Relaxed structures: Ag2Cu3In

In Ag2Cu3In, one Ag atom in 16 (site 3 of 4) was replaced by Mg, Ni or Zn. All runs used one cell of 48 atoms, in which the atoms and the lattice relaxed.

Ag2Cu3In (P3m1), relaxed in PBEsol:
{"group": "P3m1", "cell": {"a": 2.856, "c": 25.808}, "sites": [["Ag", "1a", 0, 0, 0.2399], ["Ag", "1b", "1/3", "2/3", 0.8343], ["Ag", "1c", "2/3", "1/3", 0.4375], ["Ag", "1c", "2/3", "1/3", 0.743], ["Cu", "1a", 0, 0, 0.5905], ["Cu", "1a", 0, 0, 0.9159], ["Cu", "1b", "1/3", "2/3", 0.1584], ["Cu", "1b", "1/3", "2/3", 0.5189], ["Cu", "1b", "1/3", "2/3", 0.6619], ["Cu", "1b", "1/3", "2/3", 0.9876], ["In", "1b", "1/3", "2/3", 0.3388], ["In", "1c", "2/3", "1/3", 0.0733]]}

Mg substituting for Ag (site 3 of 4) in Ag2Cu3In (P3m1), 1 in 16, relaxed in PBEsol:
{"group": "P3m1", "cell": {"a": 5.725, "c": 25.772}, "sites": [["Ag", "1b", "1/3", "2/3", 0.2355], ["Ag", "1c", "2/3", "1/3", 0.4366], ["Ag", "1c", "2/3", "1/3", 0.7422], ["Ag", "3d", 0.1667, 0.3335, 0.7428], ["Ag", "3d", 0.1668, 0.3336, 0.4376], ["Ag", "3d", 0.3329, 0.1664, 0.2413], ["Ag", "3d", 0.5007, 0.0014, 0.834], ["Cu", "1a", 0, 0, 0.1603], ["Cu", "1a", 0, 0, 0.5189], ["Cu", "1a", 0, 0, 0.6617], ["Cu", "1a", 0, 0, 0.9876], ["Cu", "1b", "1/3", "2/3", 0.5897], ["Cu", "1b", "1/3", "2/3", 0.9136], ["Cu", "3d", 0.0016, 0.5008, 0.6613], ["Cu", "3d", 0.0253, 0.5127, 0.9882], ["Cu", "3d", 0.3326, 0.1663, 0.5903], ["Cu", "3d", 0.3495, 0.1748, 0.9176], ["Cu", "3d", 0.5015, 0.003, 0.5187], ["Cu", "3d", 0.5128, 0.0256, 0.1579], ["In", "1a", 0, 0, 0.3404], ["In", "1c", "2/3", "1/3", 0.0653], ["In", "3d", 0.0009, 0.5004, 0.3382], ["In", "3d", 0.1664, 0.3329, 0.0763], ["Mg", "1a", 0, 0, 0.8354]]}

Mg substituting for Ag (site 3 of 4) in Ag2Cu3In (P3m1), 1 in 16, relaxed in r2SCAN:
{"group": "P3m1", "cell": {"a": 5.796, "c": 25.865}, "sites": [["Ag", "1b", "1/3", "2/3", 0.2317], ["Ag", "1c", "2/3", "1/3", 0.4347], ["Ag", "1c", "2/3", "1/3", 0.7386], ["Ag", "3d", 0.1657, 0.3315, 0.7435], ["Ag", "3d", 0.1671, 0.3343, 0.4412], ["Ag", "3d", 0.3322, 0.1661, 0.2403], ["Ag", "3d", 0.5017, 0.0034, 0.8337], ["Cu", "1a", 0, 0, 0.1594], ["Cu", "1a", 0, 0, 0.5226], ["Cu", "1a", 0, 0, 0.6619], ["Cu", "1a", 0, 0, 0.986], ["Cu", "1b", "1/3", "2/3", 0.5863], ["Cu", "1b", "1/3", "2/3", 0.9125], ["Cu", "3d", 0.0245, 0.5122, 0.6609], ["Cu", "3d", 0.0339, 0.5169, 0.9875], ["Cu", "3d", 0.3377, 0.1688, 0.5926], ["Cu", "3d", 0.3579, 0.179, 0.9182], ["Cu", "3d", 0.5123, 0.0245, 0.52], ["Cu", "3d", 0.517, 0.0341, 0.1563], ["In", "1a", 0, 0, 0.3446], ["In", "1c", "2/3", "1/3", 0.062], ["In", "3d", 0.0017, 0.5009, 0.3372], ["In", "3d", 0.1663, 0.3327, 0.0759], ["Mg", "1a", 0, 0, 0.8381]]}

Ni substituting for Ag (site 3 of 4) in Ag2Cu3In (P3m1), 1 in 16, relaxed in PBEsol:
{"group": "P3m1", "cell": {"a": 5.699, "c": 25.737}, "sites": [["Ag", "1b", "1/3", "2/3", 0.2423], ["Ag", "1c", "2/3", "1/3", 0.4367], ["Ag", "1c", "2/3", "1/3", 0.7428], ["Ag", "3d", 0.1646, 0.3292, 0.7465], ["Ag", "3d", 0.1668, 0.3336, 0.4388], ["Ag", "3d", 0.3333, 0.1667, 0.2382], ["Ag", "3d", 0.5002, 0.0003, 0.835], ["Cu", "1a", 0, 0, 0.1559], ["Cu", "1a", 0, 0, 0.5207], ["Cu", "1a", 0, 0, 0.6643], ["Cu", "1a", 0, 0, 0.9867], ["Cu", "1b", "1/3", "2/3", 0.59], ["Cu", "1b", "1/3", "2/3", 0.917], ["Cu", "3d", 0.0137, 0.5069, 0.6638], ["Cu", "3d", 0.0214, 0.5107, 0.1579], ["Cu", "3d", 0.3046, 0.1523, 0.912], ["Cu", "3d", 0.335, 0.1675, 0.5928], ["Cu", "3d", 0.5049, 0.0097, 0.5198], ["Cu", "3d", 0.5127, 0.0254, 0.9846], ["In", "1a", 0, 0, 0.3391], ["In", "1c", "2/3", "1/3", 0.0789], ["In", "3d", 0.1672, 0.3345, 0.0692], ["In", "3d", 0.5001, 0.0003, 0.3388], ["Ni", "1a", 0, 0, 0.8336]]}

Ni substituting for Ag (site 3 of 4) in Ag2Cu3In (P3m1), 1 in 16, relaxed in r2SCAN:
{"group": "P3m1", "cell": {"a": 5.757, "c": 25.917}, "sites": [["Ag", "1b", "1/3", "2/3", 0.2429], ["Ag", "1c", "2/3", "1/3", 0.4382], ["Ag", "1c", "2/3", "1/3", 0.7416], ["Ag", "3d", 0.1642, 0.3285, 0.7467], ["Ag", "3d", 0.1665, 0.3331, 0.441], ["Ag", "3d", 0.3344, 0.1672, 0.2358], ["Ag", "3d", 0.5003, 0.0006, 0.8353], ["Cu", "1a", 0, 0, 0.1538], ["Cu", "1a", 0, 0, 0.5229], ["Cu", "1a", 0, 0, 0.6643], ["Cu", "1a", 0, 0, 0.9861], ["Cu", "1b", "1/3", "2/3", 0.5896], ["Cu", "1b", "1/3", "2/3", 0.9177], ["Cu", "3d", 0.0215, 0.5107, 0.6638], ["Cu", "3d", 0.0309, 0.5155, 0.1568], ["Cu", "3d", 0.3003, 0.1501, 0.9117], ["Cu", "3d", 0.3374, 0.1687, 0.5941], ["Cu", "3d", 0.5076, 0.0152, 0.5214], ["Cu", "3d", 0.5154, 0.0309, 0.9836], ["In", "1a", 0, 0, 0.3342], ["In", "1c", "2/3", "1/3", 0.0803], ["In", "3d", 0.1674, 0.3348, 0.0675], ["In", "3d", 0.5002, 0.0004, 0.3406], ["Ni", "1a", 0, 0, 0.8339]]}

Zn substituting for Ag (site 3 of 4) in Ag2Cu3In (P3m1), 1 in 16, relaxed in PBEsol:
{"group": "P3m1", "cell": {"a": 5.7, "c": 25.863}, "sites": [["Ag", "1b", "1/3", "2/3", 0.2444], ["Ag", "1c", "2/3", "1/3", 0.4401], ["Ag", "1c", "2/3", "1/3", 0.7435], ["Ag", "3d", 0.0005, 0.5003, 0.835], ["Ag", "3d", 0.1658, 0.3316, 0.745], ["Ag", "3d", 0.166, 0.3319, 0.4381], ["Ag", "3d", 0.336, 0.168, 0.2363], ["Cu", "1a", 0, 0, 0.1549], ["Cu", "1a", 0, 0, 0.5198], ["Cu", "1a", 0, 0, 0.6632], ["Cu", "1a", 0, 0, 0.9868], ["Cu", "1b", "1/3", "2/3", 0.5918], ["Cu", "1b", "1/3", "2/3", 0.9179], ["Cu", "3d", 0.0027, 0.5013, 0.6633], ["Cu", "3d", 0.0038, 0.5019, 0.5201], ["Cu", "3d", 0.0284, 0.5142, 0.1578], ["Cu", "3d", 0.3157, 0.1578, 0.9136], ["Cu", "3d", 0.3338, 0.1669, 0.5916], ["Cu", "3d", 0.5119, 0.0239, 0.9862], ["In", "1a", 0, 0, 0.3279], ["In", "1c", "2/3", "1/3", 0.0805], ["In", "3d", 0.1671, 0.3343, 0.0693], ["In", "3d", 0.5006, 0.0011, 0.3422], ["Zn", "1a", 0, 0, 0.8337]]}

Zn substituting for Ag (site 3 of 4) in Ag2Cu3In (P3m1), 1 in 16, relaxed in r2SCAN (doubtful: it relaxed to a cell whose proportions differ from the given one's by over 8%):
{"group": "P3m1", "cell": {"a": 5.645, "c": 27.663}, "sites": [["Ag", "1b", "1/3", "2/3", 0.2294], ["Ag", "1c", "2/3", "1/3", 0.4538], ["Ag", "1c", "2/3", "1/3", 0.7447], ["Ag", "3d", 0.1658, 0.3316, 0.7473], ["Ag", "3d", 0.1664, 0.3329, 0.4542], ["Ag", "3d", 0.3339, 0.167, 0.2194], ["Ag", "3d", 0.5, 0.0001, 0.8337], ["Cu", "1a", 0, 0, 0.1399], ["Cu", "1a", 0, 0, 0.5318], ["Cu", "1a", 0, 0, 0.6689], ["Cu", "1a", 0, 0, 0.9785], ["Cu", "1b", "1/3", "2/3", 0.5994], ["Cu", "1b", "1/3", "2/3", 0.913], ["Cu", "3d", 0.008, 0.504, 0.6685], ["Cu", "3d", 0.0315, 0.5157, 0.1454], ["Cu", "3d", 0.3224, 0.1612, 0.9097], ["Cu", "3d", 0.3313, 0.1657, 0.6007], ["Cu", "3d", 0.5022, 0.0043, 0.5324], ["Cu", "3d", 0.5105, 0.021, 0.979], ["In", "1a", 0, 0, 0.3052], ["In", "1c", "2/3", "1/3", 0.0746], ["In", "3d", 0.0002, 0.5001, 0.3606], ["In", "3d", 0.1672, 0.3344, 0.058], ["Zn", "1a", 0, 0, 0.8343]]}
